Relaxed structures: PbSnSSe

One point defect at a time was put into PbSnSSe: Sn-on-S antisite; Se vacancy; Se-on-Sn antisite (next to 4 S and 2 Se). The perfect cell has 32 atoms. Its lattice was held, and the atoms relaxed.

A neutral Sn-on-S antisite in PbSnSSe (P2/m), 32-atom cell, relaxed in r2SCAN:
32
Lattice="-4.8998 0 -6.9306 7.3482 8.4828 0.0011 7.3482 -8.4828 0.0011" pbc="T T T"
Pb 6.152 2.121 -6.928
S 3.497 2.121 -5.178
Sn 3.661 -6.362 -5.15
Se 7.362 -4.221 -5.123
Se 0.014 -0.021 -5.124
Se 7.324 0.005 -5.073
Se 7.324 4.236 -5.073
S 3.686 -2.109 -4.937
S 3.686 6.35 -4.937
Sn 1.389 2.121 -3.623
Sn 4.875 -4.217 -3.498
Sn 1.355 -2.126 -3.52
Sn 8.703 -2.116 -3.519
Sn 4.901 -0.133 -3.454
Sn 4.901 4.374 -3.454
Sn 4.875 8.459 -3.498
Sn 8.533 2.121 -3.43
Se 2.455 -4.26 -1.773
S 5.972 -1.944 -1.773
Se 2.427 0.008 -1.765
Se 9.803 0.019 -1.772
Se 2.427 4.233 -1.765
S 5.972 6.185 -1.773
S 6 -6.362 -1.682
S 6.33 2.121 -1.713
Pb 7.278 -8.368 -0.13
Pb 7.278 -4.356 -0.13
Pb 3.741 -2.091 -0.06
Pb 11.089 -2.15 -0.058
Pb 3.743 2.121 -0.059
Pb 7.344 0.02 -0.044
Pb 7.344 4.221 -0.044

A neutral Sn-on-S antisite in PbSnSSe (P2/m), 32-atom cell, relaxed in PBEsol:
32
Lattice="-4.8398 0 -6.8474 7.2546 8.3756 0.0036 7.2546 -8.3756 0.0036" pbc="T T T"
Sn 3.604 -6.282 -5.079
Se 0.012 -0.007 -5.052
Se 7.266 -4.18 -5.049
S 3.631 -2.074 -4.964
Se 7.232 0.014 -5.029
S 3.552 2.094 -5.048
Se 7.232 4.174 -5.029
S 3.631 6.262 -4.964
Sn 1.264 -2.102 -3.452
Sn 1.298 2.094 -3.496
Sn 4.822 -4.137 -3.441
Sn 8.518 -2.085 -3.449
Sn 4.819 -0.051 -3.435
Sn 8.412 2.094 -3.376
Sn 4.819 4.239 -3.435
Sn 4.822 8.325 -3.441
S 5.972 -1.959 -1.76
Se 2.412 -0.01 -1.756
Se 2.412 4.197 -1.756
S 5.972 6.146 -1.76
S 6.007 -6.282 -1.7
Se 2.425 -4.188 -1.748
Se 9.68 0 -1.744
S 6.15 2.094 -1.73
Pb 7.201 -8.355 -0.092
Pb 7.201 -4.208 -0.092
Pb 3.68 2.094 -0.062
Pb 3.673 -2.08 -0.03
Pb 10.928 -2.107 -0.027
Pb 7.247 0.006 -0.019
Pb 10.927 2.094 -0.02
Pb 7.247 4.182 -0.019

A neutral Se vacancy in PbSnSSe (P2/m), 32-atom cell, relaxed in r2SCAN:
31
Lattice="-4.8998 0 -6.9306 7.3482 8.4828 0.0011 7.3482 -8.4828 0.0011" pbc="T T T"
Pb 2.441 -4.261 -6.882
Pb -1.263 -2.18 -6.892
Pb -4.845 0 -6.896
Pb 2.661 0 -6.919
Pb -1.263 2.18 -6.892
Pb 2.441 4.261 -6.882
S 3.841 -6.142 -5.276
Se 7.277 0 -5.25
S 3.841 6.142 -5.276
S 3.777 -2.283 -5.225
S 3.777 2.283 -5.225
Se 7.371 -4.082 -5.047
Se -0.277 0 -5.035
Se 7.371 4.082 -5.047
Sn 4.801 -4.222 -3.645
Sn 4.801 4.222 -3.645
Sn 1.107 -2.146 -3.394
Sn 8.439 -2.085 -3.363
Sn 1.107 2.146 -3.394
Sn 8.439 2.085 -3.363
Sn 5.048 0 -3.3
Sn 12.393 0 -3.21
S 6.306 -6.537 -1.805
Se 9.703 -4.23 -1.832
S 6.314 -1.934 -1.844
S 6.314 1.934 -1.844
Se 9.703 4.23 -1.832
S 6.306 6.537 -1.805
Se 2.536 0 -1.695
Pb 10.688 -1.83 -0.104
Pb 10.688 1.83 -0.104

A neutral Se vacancy in PbSnSSe (P2/m), 32-atom cell, relaxed in PBEsol:
31
Lattice="-4.8398 0 -6.8474 7.2546 8.3756 0.0036 7.2546 -8.3756 0.0036" pbc="T T T"
Pb 2.408 -4.215 -6.822
Pb -1.244 -2.144 -6.801
Pb 9.674 0 -6.824
Pb -1.244 2.144 -6.801
Pb 2.408 4.215 -6.822
S 3.74 -6.242 -5.117
Se 7.273 -4.006 -5.071
S 3.686 -2.126 -5.113
Se 7.253 0 -5.083
S 3.686 2.126 -5.113
Se 7.273 4.006 -5.071
S 3.74 6.242 -5.117
Se -0.064 0 -5.034
Sn 4.801 -4.189 -3.476
Sn 4.801 4.189 -3.476
Sn 1.114 -2.135 -3.379
Sn -2.389 0 -3.383
Sn 4.815 0 -3.407
Sn 1.114 2.135 -3.379
Sn 8.381 -1.986 -3.259
Sn 8.381 1.986 -3.259
S 6.125 -6.328 -1.809
Se 2.42 -4.21 -1.781
S 6.129 -2.054 -1.798
Se 2.436 0 -1.761
S 6.129 2.054 -1.798
Se 2.42 4.21 -1.781
S 6.125 6.328 -1.809
Pb 10.703 -1.922 -0.05
Pb 7.405 0 -0.086
Pb 10.703 1.922 -0.05

A neutral Se-on-Sn antisite (next to 4 S and 2 Se) in PbSnSSe (P2/m), 32-atom cell, relaxed in r2SCAN:
{"group": "C2/m", "cell": {"a": 14.696, "b": 16.966, "c": 8.488, "beta": 125.27}, "sites": [["Pb", "2a", 0, 0, 0], ["Pb", "2b", 0, 0.5, 0], ["Pb", "4g", 0, 0.2592, 0], ["Pb", "8j", 0.248, 0.1234, 0.9987], ["S", "8j", 0.0104, 0.1416, 0.2393], ["S", "8j", 0.0126, 0.3827, 0.7485], ["Se", "2c", 0, 0, 0.5], ["Se", "4i", 0.2204, 0, 0.7116], ["Se", "4i", 0.2494, 0.5, 0.7396], ["Se", "8j", 0.246, 0.2502, 0.7434], ["Sn", "2d", 0, 0.5, 0.5], ["Sn", "4h", 0, 0.2604, 0.5], ["Sn", "8j", 0.2266, 0.1277, 0.4764]]}

A neutral Se-on-Sn antisite (next to 4 S and 2 Se) in PbSnSSe (P2/m), 32-atom cell, relaxed in PBEsol:
{"group": "C2/m", "cell": {"a": 14.509, "b": 16.751, "c": 8.385, "beta": 125.28}, "sites": [["Pb", "2a", 0, 0, 0], ["Pb", "2b", 0, 0.5, 0], ["Pb", "4g", 0, 0.255, 0], ["Pb", "8j", 0.2494, 0.3761, 0.9994], ["S", "8j", 0.004, 0.38, 0.7426], ["S", "8j", 0.0071, 0.1368, 0.2446], ["Se", "2c", 0, 0, 0.5], ["Se", "4i", 0.2228, 0, 0.7143], ["Se", "4i", 0.2482, 0.5, 0.7385], ["Se", "8j", 0.2467, 0.2503, 0.7441], ["Sn", "2d", 0, 0.5, 0.5], ["Sn", "4h", 0, 0.255, 0.5], ["Sn", "8j", 0.2348, 0.1265, 0.4848]]}
